LuV4Co3O12 (C2/m)

The starting structure is that of NdV4Mn3O12 (Im-3), with Mn replaced by Co, and Nd replaced by Lu.

VASP relaxed the atoms and the lattice in PBE+U, with PBE PAW potentials (O, V_pv, Co, Lu_3), a 520 eV cutoff, Gaussian smearing of 0.05 eV, U = 3.25 eV on V d, U = 3.32 eV on Co d and 4×4×4 k-points along the computed cell's own vectors. r2SCAN was run once at that geometry, with no U, from the same starting spins. The spins are collinear and spin–orbit coupling is left out, so no moment has an orbital part. An atom's moment is the part within a sphere round it, so the atoms' moments needn't add up to the cell's. In a test, such moments on V to Ni lay typically 0.2 to 0.4 μB from measured ordered moments. In a test, a search of spin orders like the one below ended with antiparallel spins for three in four known antiferromagnets, and with parallel ones for seven in eight ferromagnets.

Computing times, on virtual CPUs of a shared server
Method | k-points | Work | Runs | Total CPU time
PBE+U (VASP) | 4×4×4 | 1 cell of 20 atoms, relaxed | 44 | 66 h
r2SCAN (VASP) | 4×4×4 | 1 cell of 20 atoms, fixed geometry | 1 | 98 min
A total includes any relaxation, mostly from another method's geometry, and further runs for band edges, spin states, other properties or references, whose cells and meshes can differ.

The relaxed crystal lies within 0.1 Å of the higher symmetry Im-3. In a test of crystals so near a higher symmetry, about one in twenty had stopped over 1 meV per atom short of its minimum. With the Lu_3 pseudopotential, Lu's bonds to O and F come out up to about 1% shorter than in all-electron runs with the same functional, and volumes up to 4% smaller. The PBE+U formation energy is against the pure elements, each relaxed by the same method but with no U on V or Co. It includes the fitted corrections of Wang et al. (2021) that the Materials Project uses: −0.687 eV for each O, −1.700 eV for each V and −1.638 eV for each Co. In a test on known compounds, such values lay typically 0.05 eV per atom from measured enthalpies, and over 0.18 in one case of ten. It doesn't show whether the crystal is stable against other compounds.

Net spin moment of the 20-atom cell: PBE+U gives 2.00 μB, r2SCAN gives 2.11 μB
Formation energy: PBE+U gives −2.276 eV/atom
Volume: PBE+U gives 10.35 Å³ per atom

In PBE+U the state given has antiparallel spins that don't cancel, and a gap at the computed k-points. Its spins started with sizes of 3 μB on V and 4 μB on Co. The crystal was first relaxed from a start with parallel spins, and two other patterns of signs were then tried at that geometry. The lower lay 38 meV per atom of Co or V below the first state, so it was relaxed in its turn and is the one given. The first had parallel spins, with a net moment of 14.00 μB for this cell. An order that wasn't tried may lie lower. The same was done from low starting moments on Co, which ended 61 meV per atom higher, with up to 1.1 μB on Co. The relaxation kept the symmetry of the atoms and their starting spins. Any distortions of under 0.02 Å were then averaged out. The crystal started in the space group Im-3 and ended in C2/m. That change may belong to this one state at 0 K, and need not be seen in a sample.

The crystal is monoclinic (C2/m). Its 20-atom cell in extended XYZ format, in Å:
20
Lattice="-3.7331 3.7211 3.7334 3.7249 -3.7211 3.7253 3.7331 3.7211 -3.7334" pbc="T T T"
O 2.421 3.721 -1.477
O 1.304 0 5.202
O 2.385 3.721 1.548
O 1.34 0 2.177
O 3.745 -1.531 2.403
O -0.02 5.252 1.322
O 3.745 1.531 2.403
O -0.02 2.19 1.322
O -1.546 2.409 3.684
O 5.271 1.312 0.041
O 1.538 2.409 3.775
O 2.187 1.312 -0.05
V 1.867 1.861 -1.867
V -1.867 1.861 1.867
V 1.862 -1.861 1.863
V 1.862 1.861 1.863
Co 0 3.721 0
Co 3.729 0 -0.004
Co -0.004 0 3.729
Lu 0 0 0

Spin moments in μB, in the same order of atoms:
PBE+U: −0.01 −0.01 0.05 0.05 0.04 0.04 0.04 0.04 0.01 0.01 0.01 0.01 1.00 1.00 −1.50 −1.50 2.69 2.67 −2.63 0.01
r2SCAN: −0.02 −0.02 0.04 0.04 0.04 0.04 0.04 0.04 0.01 0.01 0.01 0.01 0.99 0.99 −1.37 −1.37 2.59 2.56 −2.53 0.01